Trigonal Y3Fe2In7 from first principles

The starting structure is that of Y3Cu2Al7 (R-3m), with Cu replaced by Fe, and Al replaced by In.

Method
VASP relaxed the atoms and the lattice in PBE, with PBE PAW potentials (Fe_pv, Y_sv, In_d), a 520 eV cutoff, Gaussian smearing of 0.1 eV and 5×5×5 k-points along the computed cell's own vectors. The spins are collinear and spin–orbit coupling is left out, so no moment has an orbital part. An atom's moment is the part within a sphere round it, so the atoms' moments needn't add up to the cell's. In a test, such moments on V to Ni lay typically 0.2 to 0.4 μB from measured ordered moments. In a test, a search of spin orders like the one below ended with antiparallel spins for three in four known antiferromagnets, and with parallel ones for seven in eight ferromagnets.

Computing times, on virtual CPUs of a shared Intel Xeon server
Method | k-points | Work | Runs | Total CPU time
PBE (VASP) | 5×5×5 | 1 cell of 12 atoms, relaxed | 5 | 6.7 h
A total includes any relaxation, mostly from another method's geometry, and further runs for band edges, spin states, other properties or references, whose cells and meshes can differ.

A machine-learned potential finds that the relaxed structure, once disturbed, distorts and gains about 32 meV per atom or more. The PBE formation energy is against the pure elements, each relaxed by the same method, and has no fitted corrections. In a test on known compounds, such values lay typically 0.05 eV per atom from measured enthalpies, and over 0.18 in one case of ten. It doesn't show whether the crystal is stable against other compounds.

Structure
The crystal is trigonal, R-3m (No. 166, hexagonal axes), with a = 5.931 Å, c = 27.448 Å. These and the sites are of the conventional cell, and the computed one has 12 atoms.

Element | Site | Position | Spin moment in PBE (μB)
Fe | 6c | 0, 0, 0.3352 | 2.43
Y | 3a | 0, 0, 0 | −0.18
Y | 6c | 0, 0, 0.1445 | 0.12
In | 18h | 0.5034, 0.0067, 0.0768 | −0.03
In | 3b | 0, 0, 1/2 | 0.00

Results
Property | Method and value
Net spin moment of the 12-atom cell | PBE gives 4.78 μB
Formation energy | PBE gives −0.130 eV/atom
Volume | PBE gives 23.22 Å³ per atom

In PBE the state given has parallel spins, and no gap or one of under 0.1 eV. Its spins started with sizes of 3 μB on Fe. The crystal was first relaxed from a start with parallel spins, and two other patterns of signs were then tried at that geometry. The first state is the one given. The nearest other had antiparallel spins that cancel, and lay 12 meV per atom of Fe above it. An order that wasn't tried may lie lower. The relaxation kept the symmetry of the atoms and their starting spins. Any distortions of under 0.02 Å were then averaged out.